Relaxed structures: HfC

In HfC, a fraction x of the Hf atoms was replaced by Nb. Every composition used one cell of 6 atoms with 3 of these sites, and the atoms and the lattice relaxed.

HfC (started in Immm), relaxed in PBE (CP2K):
{"group": "Fm-3m", "cell": {"a": 4.639}, "sites": [["C", "4b", 0, 0, 0.5], ["Hf", "4a", 0, 0, 0]]}

Hf2NbC3 (Immm), relaxed in PBE (CP2K):
{"group": "Immm", "cell": {"a": 3.242, "b": 4.582, "c": 9.736}, "sites": [["C", "2d", 0, 0.5, 0], ["C", "4j", 0, 0.5, 0.3356], ["Hf", "4i", 0, 0, 0.3331], ["Nb", "2a", 0, 0, 0]]}
